Relaxed structures: NiSn2

In NiSn2, a fraction x of the Ni atoms was replaced by Mn. Every composition used one cell of 12 atoms with 4 of these sites, and the atoms and the lattice relaxed.

MnNi3Sn8 (P422), spin-polarized, relaxed in PBEsol (VASP):
{"group": "P422", "cell": {"a": 6.416, "c": 5.429}, "sites": [["Mn", "1b", 0, 0, 0.5], ["Ni", "1a", 0, 0, 0], ["Ni", "1c", 0.5, 0.5, 0], ["Ni", "1d", 0.5, 0.5, 0.5], ["Sn", "8p", 0.1659, 0.3354, 0.7496]]}

MnNiSn4 (I422), spin-polarized, relaxed in r2SCAN (VASP):
{"group": "I422", "cell": {"a": 6.568, "c": 5.534}, "sites": [["Mn", "2b", 0, 0, 0.5], ["Ni", "2a", 0, 0, 0], ["Sn", "8j", 0.1671, 0.333, 0.75]]}

MnNiSn4 (I422), spin-polarized, relaxed in PBEsol (VASP):
{"group": "I422", "cell": {"a": 6.412, "c": 5.433}, "sites": [["Mn", "2b", 0, 0, 0.5], ["Ni", "2a", 0, 0, 0], ["Sn", "8j", 0.1663, 0.3337, 0.75]]}

Mn3NiSn8 (P422), spin-polarized, not the ground state, relaxed in PBEsol (VASP):
{"group": "P422", "cell": {"a": 6.461, "c": 5.355}, "sites": [["Mn", "1b", 0, 0, 0.5], ["Mn", "1c", 0.5, 0.5, 0], ["Mn", "1d", 0.5, 0.5, 0.5], ["Ni", "1a", 0, 0, 0], ["Sn", "8p", 0.1674, 0.3385, 0.7502]]}

MnSn2 (I4/mcm), spin-polarized, relaxed in r2SCAN (VASP):
{"group": "I4/mcm", "cell": {"a": 6.791, "c": 5.434}, "sites": [["Mn", "4a", 0, 0, 0.25], ["Sn", "8h", 0.1644, 0.3356, 0.5]]}
